Relaxed structures: Ti2WMoC3

In Ti2WMoC3, one Mo atom in 4 was replaced by Nb or Ta. All runs used one cell of 28 atoms, in which the atoms and the lattice relaxed.

Ti2WMoC3 (P1), relaxed in HSE06:
28
Lattice="3.984 -1.5094 5.1226 5.0065 4.5273 -0.0107 -1.0256 6.0395 5.1361" pbc="T T T"
C 3.626 3.018 0.639
Ti 2.236 1.51 1.269
C 0.864 3.019 1.895
C 5.871 4.527 1.884
W 4.564 3.018 2.502
W 4.564 6.037 2.503
Mo 1.664 3.02 3.905
Mo 6.671 4.528 3.894
Mo 1.663 6.039 3.906
C 5.362 3.019 4.498
C 0.354 4.53 4.51
C 5.362 6.038 4.498
Ti 3.99 1.509 5.124
Ti 3.989 4.528 5.125
Ti -1.019 6.039 5.137
Ti 3.988 7.547 5.125
C 2.602 3.02 5.774
C 7.609 4.528 5.763
C 2.601 6.039 5.775
Ti 6.219 3.019 6.392
Ti 1.211 4.53 6.404
Ti 6.218 6.038 6.393
C 4.847 4.529 7.019
C 4.847 7.548 7.019
W 3.54 3.019 7.637
W 3.54 6.038 7.637
Mo 5.647 7.549 9.029
C 4.337 6.04 9.633

Ti2WMoC3 (P1), relaxed in HISS:
28
Lattice="3.9719 -1.5019 5.1028 4.9914 4.5064 -0.0103 -1.0212 6.0106 5.1156" pbc="T T T"
C 3.615 3.004 0.637
Ti 2.226 1.503 1.263
C 0.86 3.005 1.886
C 5.852 4.506 1.875
W 4.545 3.004 2.494
W 4.545 6.009 2.494
Mo 1.665 3.006 3.888
Mo 6.657 4.507 3.878
Mo 1.665 6.01 3.889
C 5.348 3.005 4.481
C 0.356 4.508 4.493
C 5.348 6.01 4.482
Ti 3.981 1.502 5.105
Ti 3.981 4.507 5.106
Ti -1.012 6.01 5.117
Ti 3.98 7.512 5.106
C 7.586 4.507 5.74
C 2.594 3.005 5.751
C 2.594 6.01 5.752
Ti 6.197 3.006 6.366
Ti 1.205 4.509 6.378
Ti 6.197 6.01 6.367
C 4.832 4.507 6.99
C 4.831 7.512 6.99
W 3.525 3.005 7.608
W 3.524 6.01 7.609
Mo 5.636 7.513 8.992
C 4.327 6.011 9.596

Nb substituting for Mo in Ti2WMoC3 (P1), 1 in 4, relaxed in r2SCAN:
28
Lattice="4.0213 -1.5241 5.1725 5.0402 4.5782 0.0013 -1.0172 6.1043 5.1738" pbc="T T T"
C 3.655 3.053 0.652
Ti 2.254 1.524 1.268
C 0.848 3.049 1.905
C 5.91 4.579 1.915
W 4.619 3.056 2.523
W 4.595 6.09 2.529
Nb 1.716 3.054 3.918
Mo 6.724 4.564 3.935
Mo 1.69 6.118 3.939
C 5.406 3.051 4.536
C 0.366 4.586 4.548
C 5.402 6.098 4.538
Ti 4.022 -1.519 5.169
Ti 4.02 1.529 5.182
Ti 4.03 4.577 5.19
Ti 4.017 7.628 5.182
C 7.673 4.58 5.829
C 2.637 6.106 5.833
C 2.642 3.051 5.858
Ti 6.276 3.055 6.439
Ti 1.244 4.578 6.46
Ti 6.279 6.104 6.461
C 4.893 4.586 7.095
C 4.887 7.627 7.096
W 3.592 3.069 7.723
W 3.584 6.101 7.707
Mo 5.708 7.634 9.111
C 4.392 6.108 9.708

Nb substituting for Mo in Ti2WMoC3 (P1), 1 in 4, relaxed in PBEsol:
28
Lattice="3.9985 -1.5146 5.1497 5.0022 4.5476 0.0082 -1.0029 6.0639 5.1437" pbc="T T T"
C 3.628 3.033 0.65
Ti 2.241 1.515 1.263
C 0.849 3.029 1.894
C 5.874 4.549 1.913
W 4.584 3.035 2.518
W 4.562 6.051 2.526
Nb 1.712 3.033 3.895
Mo 6.676 4.534 3.92
Mo 1.68 6.077 3.917
C 5.37 3.03 4.52
C 0.369 4.556 4.525
C 5.366 6.057 4.523
Ti 3.998 -1.509 5.151
Ti 3.996 1.518 5.16
Ti 4.005 4.545 5.17
Ti 3.995 7.578 5.16
C 2.629 3.03 5.827
C 7.621 4.549 5.803
C 2.624 6.065 5.8
Ti 6.238 3.034 6.411
Ti 1.245 4.548 6.425
Ti 6.242 6.063 6.431
C 4.871 4.554 7.063
C 4.866 7.576 7.063
W 3.572 3.046 7.689
W 3.564 6.062 7.672
Mo 5.677 7.583 9.065
C 4.37 6.068 9.663

Nb substituting for Mo in Ti2WMoC3 (P1), 1 in 4, relaxed in HSE06:
28
Lattice="3.9962 -1.5126 5.1447 5.0155 4.5454 -0.0034 -1.0159 6.0592 5.1502" pbc="T T T"
C 3.636 3.031 0.641
Ti 2.24 1.513 1.259
C 0.85 3.026 1.891
C 5.888 4.546 1.896
W 4.593 3.035 2.506
W 4.568 6.045 2.512
Nb 1.699 3.032 3.9
Mo 6.686 4.527 3.911
Mo 1.679 6.076 3.919
C 5.372 3.03 4.515
C 0.358 4.552 4.532
C 5.368 6.053 4.518
Ti 4.002 -1.506 5.144
Ti 3.999 1.518 5.157
Ti 4.01 4.543 5.164
Ti 3.996 7.572 5.157
C 2.622 3.028 5.824
C 7.628 4.547 5.79
C 2.619 6.062 5.798
Ti 6.235 3.034 6.401
Ti 1.229 4.543 6.426
Ti 6.239 6.062 6.425
C 4.87 4.554 7.053
C 4.864 7.572 7.054
W 3.566 3.048 7.686
W 3.555 6.055 7.667
Mo 5.67 7.58 9.065
C 4.361 6.063 9.663

Nb substituting for Mo in Ti2WMoC3 (P1), 1 in 4, relaxed in HISS:
28
Lattice="3.9868 -1.5052 5.1254 5.0036 4.521 -0.0039 -1.0126 6.0252 5.1289" pbc="T T T"
C 3.627 3.015 0.639
Ti 2.231 1.505 1.254
C 0.847 3.01 1.882
C 5.873 4.522 1.886
W 4.577 3.02 2.497
W 4.55 6.012 2.502
Nb 1.698 3.015 3.883
Mo 6.679 4.499 3.894
Mo 1.685 6.045 3.901
C 5.361 3.012 4.499
C 0.357 4.526 4.514
C 5.356 6.019 4.501
Ti 3.993 1.509 5.138
Ti 4.005 4.518 5.144
Ti -1.001 6.031 5.128
Ti 3.99 7.53 5.138
C 2.616 3.011 5.801
C 7.611 4.521 5.768
C 2.614 6.028 5.775
Ti 6.218 3.017 6.375
Ti 1.223 4.517 6.4
Ti 6.22 6.029 6.399
C 4.858 4.528 7.023
C 4.852 7.53 7.025
W 3.541 6.02 7.639
W 3.55 3.032 7.658
Mo 5.665 7.537 9.028
C 4.354 6.029 9.626

Ta substituting for Mo in Ti2WMoC3 (P1), 1 in 4, relaxed in r2SCAN:
28
Lattice="4.0206 -1.5237 5.17 5.0387 4.5759 0.0016 -1.0162 6.1006 5.1701" pbc="T T T"
C 3.655 3.051 0.651
Ti 2.253 1.523 1.27
C 0.852 3.047 1.912
C 5.907 4.575 1.914
W 4.611 3.056 2.526
W 4.59 6.085 2.526
Ta 1.712 3.053 3.917
Mo 6.729 4.561 3.931
Mo 1.696 6.113 3.933
C 5.409 3.051 4.535
C 0.368 4.576 4.543
C 5.404 6.101 4.535
Ti 4.021 1.528 5.181
Ti 4.032 4.576 5.181
Ti 4.014 7.624 5.182
C 2.639 3.049 5.845
C 7.672 4.577 5.826
C 2.638 6.103 5.83
Ti 6.275 3.054 6.437
Ti 1.243 4.575 6.458
Ti 6.277 6.102 6.46
C 4.892 4.584 7.088
C 4.883 7.623 7.094
W 3.586 3.071 7.717
W 3.582 6.094 7.704
Mo 5.71 7.63 9.104
C 4.394 6.103 9.703
Ti 3.009 4.58 10.335

Ta substituting for Mo in Ti2WMoC3 (P1), 1 in 4, relaxed in PBEsol:
28
Lattice="3.9984 -1.5145 5.1495 5.0002 4.5466 0.0094 -1.001 6.0622 5.1417" pbc="T T T"
C 3.627 3.032 0.65
Ti 2.24 1.515 1.264
C 0.851 3.028 1.9
C 5.87 4.547 1.914
W 4.577 3.036 2.524
W 4.557 6.048 2.526
Ta 1.713 3.033 3.894
Mo 6.68 4.532 3.918
Mo 1.685 6.074 3.913
C 5.372 3.03 4.52
C 0.371 4.549 4.523
C 5.367 6.06 4.522
Ti 4.001 -1.511 5.149
Ti 3.997 1.518 5.162
Ti 4.007 4.546 5.166
Ti 3.993 7.576 5.162
C 2.628 3.029 5.819
C 7.621 4.548 5.803
C 2.625 6.064 5.799
Ti 6.238 3.034 6.412
Ti 1.245 4.546 6.425
Ti 6.24 6.062 6.432
C 4.87 4.554 7.061
C 4.863 7.574 7.064
W 3.568 3.049 7.687
W 3.563 6.057 7.673
Mo 5.679 7.581 9.062
C 4.373 6.065 9.661

Ta substituting for Mo in Ti2WMoC3 (P1), 1 in 4, relaxed in HSE06:
28
Lattice="3.9984 -1.5125 5.1448 5.0163 4.5432 -0.0023 -1.0141 6.0555 5.1475" pbc="T T T"
C 3.637 3.03 0.641
Ti 2.24 1.512 1.26
C 0.852 3.025 1.896
C 5.888 4.542 1.897
W 4.588 3.035 2.511
W 4.565 6.04 2.511
Ta 1.702 3.03 3.898
Mo 6.695 4.523 3.909
Mo 1.686 6.072 3.915
C 5.377 3.028 4.516
C 0.359 4.545 4.529
C 5.371 6.053 4.517
Ti -1.004 6.06 5.145
Ti 4.003 1.517 5.158
Ti 4.015 4.542 5.161
Ti 3.996 7.568 5.159
C 2.623 3.026 5.818
C 7.633 4.544 5.791
C 2.622 6.058 5.797
Ti 6.239 3.033 6.401
Ti 1.23 4.54 6.426
Ti 6.24 6.059 6.426
C 4.873 4.552 7.05
C 4.864 7.567 7.055
W 3.564 3.051 7.684
W 3.556 6.048 7.667
Mo 5.676 7.575 9.062
C 4.367 6.058 9.66

Ta substituting for Mo in Ti2WMoC3 (P1), 1 in 4, relaxed in HISS:
28
Lattice="3.9899 -1.5048 5.1254 5.0048 4.5184 -0.0022 -1.0105 6.021 5.1259" pbc="T T T"
C 3.629 3.013 0.638
Ti 2.232 1.503 1.255
C 0.849 3.008 1.887
C 5.874 4.518 1.887
W 4.573 3.02 2.502
W 4.547 6.007 2.502
Ta 1.701 3.013 3.881
Mo 6.688 4.494 3.892
Mo 1.694 6.041 3.897
C 5.367 3.01 4.5
C 0.358 4.519 4.511
C 5.36 6.019 4.5
Ti 3.998 1.507 5.139
Ti 4.011 4.516 5.14
Ti -0.995 6.026 5.124
Ti 3.99 7.524 5.14
C 2.617 3.008 5.794
C 7.616 4.518 5.769
C 2.618 6.024 5.774
Ti 6.222 3.016 6.374
Ti 1.224 4.513 6.399
Ti 6.223 6.026 6.401
C 4.862 4.527 7.021
C 4.853 7.525 7.025
W 3.543 6.012 7.638
W 3.549 3.034 7.656
Mo 5.673 7.532 9.025
C 4.361 6.024 9.623
